Relaxed structures: La2LuAlO6

In La2LuAlO6, every Lu atom was replaced by Sc, Y or Bi. Each began in the structure of La2LuAlO6, and the atoms and the lattice relaxed within its symmetry.

La2LuAlO6 (P4/mmm), unstable to distortion according to a learned potential, relaxed in PBEsol (VASP):
{"group": "P4/mmm", "cell": {"a": 4.051, "c": 7.818}, "sites": [["Al", "1a", 0, 0, 0], ["La", "2h", 0.5, 0.5, 0.2364], ["Lu", "1b", 0, 0, 0.5], ["O", "2e", 0, 0.5, 0.5], ["O", "2f", 0, 0.5, 0], ["O", "2g", 0, 0, 0.2274]]}

La2LuAlO6 (P4/mmm), unstable to distortion according to a learned potential, relaxed in LAK (VASP):
{"group": "P4/mmm", "cell": {"a": 4.112, "c": 7.907}, "sites": [["Al", "1a", 0, 0, 0], ["La", "2h", 0.5, 0.5, 0.2355], ["Lu", "1b", 0, 0, 0.5], ["O", "2e", 0, 0.5, 0.5], ["O", "2f", 0, 0.5, 0], ["O", "2g", 0, 0, 0.2255]]}

La2ScAlO6 (P4/mmm), unstable to distortion according to a learned potential, relaxed in LAK (VASP):
{"group": "P4/mmm", "cell": {"a": 3.986, "c": 7.825}, "sites": [["Al", "1a", 0, 0, 0], ["La", "2h", 0.5, 0.5, 0.2407], ["O", "2e", 0, 0.5, 0.5], ["O", "2f", 0, 0.5, 0], ["O", "2g", 0, 0, 0.2329], ["Sc", "1b", 0, 0, 0.5]]}

La2YAlO6 (P4/mmm), unstable to distortion according to a learned potential, relaxed in LAK (VASP):
{"group": "P4/mmm", "cell": {"a": 4.15, "c": 7.973}, "sites": [["Al", "1a", 0, 0, 0], ["La", "2h", 0.5, 0.5, 0.2329], ["O", "2e", 0, 0.5, 0.5], ["O", "2f", 0, 0.5, 0], ["O", "2g", 0, 0, 0.2224], ["Y", "1b", 0, 0, 0.5]]}

La2BiAlO6 (P4/mmm), unstable to distortion according to a learned potential, relaxed in LAK (VASP):
{"group": "P4/mmm", "cell": {"a": 4.228, "c": 8.129}, "sites": [["Al", "1a", 0, 0, 0], ["Bi", "1b", 0, 0, 0.5], ["La", "2h", 0.5, 0.5, 0.2206], ["O", "2e", 0, 0.5, 0.5], ["O", "2f", 0, 0.5, 0], ["O", "2g", 0, 0, 0.217]]}

La2ScAlO6 (P4/mmm), held on the lattice of La2LuAlO6, relaxed in r2SCAN (VASP):
{"group": "P4/mmm", "cell": {"a": 4.074, "c": 7.849}, "sites": [["Al", "1a", 0, 0, 0], ["La", "2h", 0.5, 0.5, 0.2401], ["O", "2e", 0, 0.5, 0.5], ["O", "2f", 0, 0.5, 0], ["O", "2g", 0, 0, 0.2325], ["Sc", "1b", 0, 0, 0.5]]}

La2ScAlO6 (P4/mmm), held on the lattice of La2LuAlO6, relaxed in PBEsol (VASP):
{"group": "P4/mmm", "cell": {"a": 4.051, "c": 7.818}, "sites": [["Al", "1a", 0, 0, 0], ["La", "2h", 0.5, 0.5, 0.2408], ["O", "2e", 0, 0.5, 0.5], ["O", "2f", 0, 0.5, 0], ["O", "2g", 0, 0, 0.2339], ["Sc", "1b", 0, 0, 0.5]]}

La2ScAlO6 (P4/mmm), held on the lattice of La2LuAlO6, relaxed in LAK (VASP):
{"group": "P4/mmm", "cell": {"a": 4.112, "c": 7.907}, "sites": [["Al", "1a", 0, 0, 0], ["La", "2h", 0.5, 0.5, 0.2399], ["O", "2e", 0, 0.5, 0.5], ["O", "2f", 0, 0.5, 0], ["O", "2g", 0, 0, 0.2321], ["Sc", "1b", 0, 0, 0.5]]}
